Crystal record: AlGaH6 (Imma)

AlGaH6 was modelled from AlH3 (Fd-3m) by replacing 50% of the Al by Ga in an ordered pattern.

Structure relaxed by PBE in the program VASP. Also run on that structure: the hybrid HSE06@PBE (GPAW). Relaxed separately: the machine-learned potential PET-OMat-S.

Computing times, on virtual CPUs of a shared server
Method | k-points | One run
PBE (VASP) | 5×5×5 | not given
r2SCAN (VASP) | 5×5×5 | not given
HSE06@PBE (GPAW) | 3×3×3 | 45 s on 2 CPUs
PET-OMat-S | n/a | under 1 s on 1 CPU
One run is the wall time to compute the 16-atom cell from scratch, at fixed geometry with those k-points, plus any analysis of its bands, orbitals and charges, which differs between methods.

Band gap (eV): PBE gives 1.14, HSE06@PBE gives 2.05
Formation energy (eV/atom): PBE gives 0.128, PET-OMat-S gives 0.105
Volume per atom (Å³): PBE gives 12.16, PET-OMat-S gives 12.20
Bulk modulus (GPa): PBE gives 32, PET-OMat-S gives 29
Harmonic-mean electron mass (m_e): PBE gives 0.381
Harmonic-mean hole mass (m_e): PBE gives 0.54

In PBE the gap is indirect; the valence edge is mainly H s; the conduction edge is mainly Ga s and Al p.

At 0 K, PBE finds no imaginary vibration at the zone centre. In PBE it is unstable against its elements.

The crystal is orthorhombic (Imma). Its primitive cell in extended XYZ format, in Å:
16
Lattice="0 4.612 4.612 4.6071 0.0161 4.5959 4.6071 4.5959 0.0161" pbc="T T T"
H 4.607 4.617 2.838
H 4.607 4.607 6.386
H 4.607 2.838 4.617
H 4.607 6.386 4.607
H 2.84 4.612 4.612
H 6.374 4.612 4.612
H 6.91 6.913 8.692
H 6.91 6.923 5.144
H 6.91 8.692 6.913
H 6.91 5.144 6.923
H 8.678 6.918 6.918
H 5.144 6.918 6.918
Ga 5.759 3.459 3.459
Ga 5.759 5.765 5.765
Al 3.455 5.757 3.467
Al 3.455 3.467 5.757

Al has 6 H at 1.73 to 1.74 Å; Ga has 6 H at 1.74 to 1.75 Å.